Relaxed structures: Cd3Hg2Te5

One point defect at a time was put into Cd3Hg2Te5: Cd vacancy (site 2 of 3); Hg vacancy (site 1 of 2); Te-on-Hg antisite (site 2 of 2). The perfect cell has 30 atoms. Its lattice was held, and the atoms relaxed.

Cd3Hg2Te5 (Cm), relaxed in r2SCAN:
{"group": "Cm", "cell": {"a": 15.384, "b": 4.647, "c": 11.367, "beta": 119.54}, "sites": [["Cd", "2a", 0.0001, 0, 0.0003], ["Cd", "2a", 0.1005, 0.5, 0.4001], ["Cd", "2a", 0.2002, 0, 0.8001], ["Hg", "2a", 0.3, 0.5, 0.2], ["Hg", "2a", 0.4001, 0, 0.6002], ["Te", "2a", 0.0004, 0, 0.7507], ["Te", "2a", 0.0993, 0.5, 0.1497], ["Te", "2a", 0.1994, 0, 0.5497], ["Te", "2a", 0.2998, 0.5, 0.9491], ["Te", "2a", 0.4003, 0, 0.3501]]}

Cd3Hg2Te5 (Cm), relaxed in PBEsol:
{"group": "Cm", "cell": {"a": 15.23, "b": 4.601, "c": 11.251, "beta": 119.56}, "sites": [["Cd", "2a", 0.1003, 0.5, 0.3998], ["Cd", "2a", 0.2003, 0, 0.7997], ["Cd", "2a", 0.4999, 0.5, 0.0004], ["Hg", "2a", 0.3002, 0.5, 0.2002], ["Hg", "2a", 0.4003, 0, 0.6008], ["Te", "2a", 0.0006, 0, 0.751], ["Te", "2a", 0.0993, 0.5, 0.1495], ["Te", "2a", 0.1993, 0, 0.5493], ["Te", "2a", 0.2996, 0.5, 0.949], ["Te", "2a", 0.4002, 0, 0.3503]]}

A neutral Cd vacancy (site 2 of 3) in Cd3Hg2Te5 (Cm), 30-atom cell, relaxed in r2SCAN:
29
Lattice="-7.6921 -6.9704 0.004 -7.6921 6.9704 0.004 5.5994 0 -9.8922" pbc="T T T"
Cd -2.051 -2.237 -9.854
Cd -2.051 2.237 -9.854
Te -1.393 -4.641 -8.394
Te -1.393 4.641 -8.394
Te -1.513 0 -8.217
Hg 1.258 0 -7.962
Hg -6.3 -2.21 -7.796
Hg -6.3 2.21 -7.796
Te -5.584 -4.655 -6.422
Te -5.278 0 -6.39
Te -5.584 4.655 -6.422
Cd -2.768 -4.571 -5.856
Cd -2.768 4.571 -5.856
Te -2.167 -2.137 -4.568
Te -2.167 2.137 -4.568
Te -9.765 0 -4.445
Hg -6.926 0 -4.129
Hg -7.145 -4.593 -3.987
Hg -7.145 4.593 -3.987
Te -6.28 -2.305 -2.476
Te 1.406 0 -2.51
Te -6.28 2.305 -2.476
Cd -3.439 -2.351 -2.056
Cd -3.439 2.351 -2.056
Cd -11.176 0 -1.939
Te -10.476 -2.335 -0.463
Te -2.809 0 -0.508
Te -10.476 2.335 -0.463
Cd 0.009 0 -0.022

A neutral Cd vacancy (site 2 of 3) in Cd3Hg2Te5 (Cm), 30-atom cell, relaxed in PBEsol:
29
Lattice="-7.6152 -6.9017 0.005 -7.6152 6.9017 0.005 5.5447 0 -9.7902" pbc="T T T"
Cd -2.025 -2.21 -9.735
Cd -2.025 2.21 -9.735
Te -1.369 -4.598 -8.301
Te -1.369 4.598 -8.301
Te -1.523 0 -8.082
Hg 1.242 0 -7.868
Hg -6.215 -2.184 -7.724
Hg -6.215 2.184 -7.724
Te -5.528 -4.607 -6.352
Te -5.528 4.607 -6.352
Te -5.175 0 -6.314
Cd -2.737 -4.516 -5.787
Cd -2.737 4.516 -5.787
Te -2.161 -2.072 -4.552
Te -2.161 2.072 -4.552
Te -9.658 0 -4.404
Hg -6.84 0 -4.081
Hg -7.081 -4.556 -3.943
Hg -7.081 4.556 -3.943
Te 1.385 0 -2.483
Te -6.227 -2.288 -2.447
Te -6.227 2.288 -2.447
Cd -3.41 -2.325 -2.053
Cd -3.41 2.325 -2.053
Cd -11.064 0 -1.927
Te -10.368 -2.317 -0.465
Te -2.798 0 -0.503
Te -10.368 2.317 -0.465
Cd -0.006 0 -0.015

A neutral Hg vacancy (site 1 of 2) in Cd3Hg2Te5 (Cm), 30-atom cell, relaxed in r2SCAN:
29
Lattice="-7.6921 -6.9704 0.004 -7.6921 6.9704 0.004 5.5994 0 -9.8922" pbc="T T T"
Cd -2.097 -6.877 -9.815
Cd -2.097 -2.417 -9.815
Te -1.146 -4.647 -8.388
Te -1.396 -0.001 -8.406
Te -1.396 4.648 -8.406
Hg -6.273 -2.218 -7.813
Hg 1.419 -0.105 -7.817
Te -5.63 0.202 -6.555
Te -5.63 4.445 -6.555
Te -5.58 -4.647 -6.439
Cd -2.728 -4.647 -6.058
Cd -2.879 -0.03 -5.939
Cd -2.879 4.677 -5.939
Te -2.098 -2.342 -4.45
Te -2.112 2.323 -4.459
Te -9.79 0.018 -4.446
Hg -6.928 -0.028 -4.087
Hg -6.928 4.675 -4.087
Hg -6.986 -4.647 -3.936
Te -6.281 -2.306 -2.459
Te -6.336 2.323 -2.483
Te -6.281 6.953 -2.459
Cd -3.537 2.323 -1.967
Cd -3.453 -2.413 -1.922
Cd -11.146 0.089 -1.918
Te -10.497 -2.319 -0.479
Te -2.805 -0.005 -0.483
Te -10.597 2.323 -0.292
Cd -7.797 2.323 -0.009

A neutral Hg vacancy (site 1 of 2) in Cd3Hg2Te5 (Cm), 30-atom cell, relaxed in PBEsol:
29
Lattice="-7.6152 -6.9017 0.005 -7.6152 6.9017 0.005 5.5447 0 -9.7902" pbc="T T T"
Cd -2.057 -6.799 -9.709
Cd -2.057 -2.403 -9.709
Te -1.068 -4.601 -8.291
Te -1.381 -0.001 -8.317
Te -1.381 4.602 -8.317
Hg -6.205 -2.193 -7.738
Hg 1.41 -0.108 -7.743
Te -5.591 0.237 -6.51
Te -5.591 4.364 -6.51
Te -5.517 -4.601 -6.378
Cd -2.693 -4.601 -6.012
Cd -2.868 -0.028 -5.881
Cd -2.868 4.629 -5.881
Te -2.086 -2.319 -4.405
Te -9.701 0.019 -4.4
Te -2.09 2.301 -4.415
Hg -6.868 -0.02 -4.046
Hg -6.868 4.621 -4.046
Hg -6.912 -4.601 -3.897
Te -6.278 2.301 -2.451
Te -6.212 -2.277 -2.435
Te -6.212 6.879 -2.435
Cd -3.414 -2.398 -1.89
Cd -11.029 0.098 -1.885
Cd -3.501 2.301 -1.946
Te -10.379 -2.296 -0.47
Te -2.764 -0.005 -0.475
Te -10.524 2.301 -0.231
Cd -7.739 2.301 -0.005

A neutral Te-on-Hg antisite (site 2 of 2) in Cd3Hg2Te5 (Cm), 30-atom cell, relaxed in r2SCAN:
30
Lattice="-7.6921 -6.9704 0.004 -7.6921 6.9704 0.004 5.5994 0 -9.8922" pbc="T T T"
Cd -2.141 -2.288 -9.831
Cd -2.141 2.288 -9.831
Te -1.519 -4.65 -8.383
Te -1.316 0 -8.417
Te -1.519 4.65 -8.383
Hg -6.436 -2.397 -7.992
Hg -6.436 2.397 -7.992
Hg 1.491 0 -7.905
Te -5.522 0 -6.623
Te -5.626 -4.621 -6.44
Te -5.626 4.621 -6.44
Cd -2.763 0 -5.996
Cd -2.851 -4.766 -5.85
Cd -2.851 4.766 -5.85
Te -2.212 -2.338 -4.483
Te -2.212 2.338 -4.483
Te -9.711 0 -4.416
Hg -7.143 -4.755 -4.066
Hg -7.143 4.755 -4.066
Te -6.017 0 -3.734
Te 1.327 0 -2.473
Te -6.23 -2.591 -2.342
Te -6.23 2.591 -2.342
Cd -11.249 0 -2.125
Cd -3.428 -2.391 -1.92
Cd -3.428 2.391 -1.92
Te -10.5 -2.233 -0.483
Te -2.817 0 -0.529
Te -10.5 2.233 -0.483
Cd -0.04 0 0

A neutral Te-on-Hg antisite (site 2 of 2) in Cd3Hg2Te5 (Cm), 30-atom cell, relaxed in PBEsol:
30
Lattice="-7.6152 -6.9017 0.005 -7.6152 6.9017 0.005 5.5447 0 -9.7902" pbc="T T T"
Cd -2.132 -2.265 -9.724
Cd -2.132 2.265 -9.724
Te -1.504 -4.603 -8.298
Te -1.311 0 -8.325
Te -1.504 4.603 -8.298
Hg -6.365 -2.376 -7.899
Hg -6.365 2.376 -7.899
Hg 1.464 0 -7.834
Te -5.474 0 -6.56
Te -5.562 -4.584 -6.371
Te -5.562 4.584 -6.371
Cd -2.745 0 -5.927
Cd -2.816 -4.733 -5.789
Cd -2.816 4.733 -5.789
Te -2.199 -2.32 -4.441
Te -9.544 0 -4.363
Te -2.199 2.32 -4.441
Hg -7.073 -4.698 -4.019
Hg -7.073 4.698 -4.019
Te -5.952 0 -3.681
Te 1.321 0 -2.456
Te -6.173 -2.573 -2.306
Te -6.173 2.573 -2.306
Cd -11.127 0 -2.12
Cd -3.395 -2.366 -1.903
Cd -3.395 2.366 -1.903
Te -10.407 -2.206 -0.481
Te -2.788 0 -0.531
Te -10.407 2.206 -0.481
Cd -0.034 0 -0.006
